Relaxed structures: AlN

Biaxial strain was applied to AlN in the (11-20) plane. Positive strain is tensile. The atoms and the rest of the lattice relaxed, so that the only stress is the imposed one.

AlN (P63mc), +0.8% biaxial strain in the (11-20) plane, relaxed in PBEsol (VASP):
{"group": "Cmc2_1", "cell": {"a": 3.098, "b": 5.436, "c": 5.024}, "sites": [["Al", "4a", 0, 0.3337, 0.5004], ["N", "4a", 0, 0.3345, 0.1196]]}

AlN (P63mc), +0.8% biaxial strain in the (11-20) plane, relaxed in PBE+D3 (SIESTA):
{"group": "Cmc2_1", "cell": {"a": 3.105, "b": 5.445, "c": 5.048}, "sites": [["Al", "4a", 0, 0.3336, 0.4999], ["N", "4a", 0, 0.3346, 0.1201]]}

AlN (P63mc), +1.6% biaxial strain in the (11-20) plane, relaxed in PBEsol (VASP):
{"group": "Cmc2_1", "cell": {"a": 3.085, "b": 5.479, "c": 5.063}, "sites": [["Al", "4a", 0, 0.334, 0.4998], ["N", "4a", 0, 0.3356, 0.1202]]}

AlN (P63mc), +2.4% biaxial strain in the (11-20) plane, relaxed in PBEsol (VASP):
{"group": "Cmc2_1", "cell": {"a": 3.072, "b": 5.522, "c": 5.103}, "sites": [["Al", "4a", 0, 0.3343, 0.4994], ["N", "4a", 0, 0.3366, 0.1206]]}

AlN (P63mc), +2.4% biaxial strain in the (11-20) plane, relaxed in PBE+D3(BJ) (GPAW):
{"group": "Cmc2_1", "cell": {"a": 3.074, "b": 5.526, "c": 5.109}, "sites": [["Al", "4a", 0, 0.3343, 0.4992], ["N", "4a", 0, 0.3366, 0.1208]]}

AlN (P63mc), +2.4% biaxial strain in the (11-20) plane, relaxed in rSCAN (VASP):
{"group": "Cmc2_1", "cell": {"a": 3.063, "b": 5.5, "c": 5.087}, "sites": [["Al", "4a", 0, 0.3342, 0.4994], ["N", "4a", 0, 0.3364, 0.1206]]}

AlN (P63mc), +2.4% biaxial strain in the (11-20) plane, relaxed in PBE+D3 (SIESTA):
{"group": "Cmc2_1", "cell": {"a": 3.081, "b": 5.532, "c": 5.128}, "sites": [["Al", "4a", 0, 0.3341, 0.4989], ["N", "4a", 0, 0.3366, 0.1211]]}

AlN (P63mc), +2.4% biaxial strain in the (11-20) plane, other dimensions held, relaxed in PBEsol (VASP):
{"group": "Cmc2_1", "cell": {"a": 3.114, "b": 5.522, "c": 5.103}, "sites": [["Al", "4a", 0, 0.3339, 0.4999], ["N", "4a", 0, 0.3354, 0.1201]]}

AlN (P63mc), +2.4% biaxial strain in the (11-20) plane, other dimensions held, relaxed in PBE+D3 (SIESTA):
{"group": "Cmc2_1", "cell": {"a": 3.119, "b": 5.532, "c": 5.128}, "sites": [["Al", "4a", 0, 0.3338, 0.4994], ["N", "4a", 0, 0.3355, 0.1206]]}
